Orthorhombic VPtB from first principles

The starting structure is a calculated one, made by putting other elements into a structure from the Materials Project or the Crystallography Open Database and relaxing it with the learned potential PET-OMat.

Structure relaxed by r2SCAN in our DFT code. Also run on that structure: the hybrid HSE06 (our DFT code). Relaxed separately: PBEsol (our DFT code) and the machine-learned potential SevenNet-0.

Computing times, on virtual CPUs of a shared AMD EPYC server
Method | k-points | One run
r2SCAN (our DFT code) | 13×12×12 | 1.7 min on 1 CPU
r2SCAN (VASP) | 13×12×12 | not given
PBEsol (our DFT code) | 13×12×12 | 65 s on 1 CPU
r2SCAN+SOC (our DFT code) | 13×12×12 | 80 s on 2 CPUs
HSE06 (our DFT code) | 12×11×11 | 44 s on 12 CPUs
HSEsol (our DFT code) | 12×11×11 | 39 s on 12 CPUs
SevenNet-0 | n/a | under 1 s on 1 CPU
One run is the wall time to compute the 6-atom cell from scratch, at fixed geometry with those k-points, plus any analysis of its bands, orbitals and charges, which differs between methods.

HSE06 tends to make a metal's bands too wide and its moments too large, so a GGA is often nearer to measurement. The density of states is a broadened average over interpolated bands, and can be 20% or more from the value at the Fermi level itself.

The crystal is orthorhombic (Cmcm). Its primitive cell in POSCAR format:
VPtB
1.0
0 0 -2.9295
-3.117 0 0
-1.5585 7.3557 0
B V Pt
2 2 2
Direct
0.75 0.5308 0.9385
0.25 0.4692 0.0615
0.75 0.9214 0.1572
0.25 0.0786 0.8428
0.75 0.6853 0.6293
0.25 0.3147 0.3707

At 0 K, PBEsol finds no imaginary vibration at the zone centre.

Property | r2SCAN | HSE06 | PBEsol | SevenNet-0
Formation energy (eV/atom) | −0.670 | n/a | −0.664 | −0.642
Volume per atom (Å³) | 11.19 | n/a | 11.03 | 11.49
Bulk modulus (GPa) | n/a | n/a | 268 | 287
Density of states at E_F (states/eV per atom) | 0.56 | 0.48 | 0.57 | n/a
Shear modulus (GPa) | n/a | n/a | 101 | 63
Debye temperature from elasticity (K) | n/a | n/a | 420 | 336
Highest phonon at Γ (cm⁻¹) | n/a | n/a | 910 | 813

It has no band gap in r2SCAN, and the states at the Fermi level are mainly V d and Pt d. It has none in HSE06 or HSEsol either.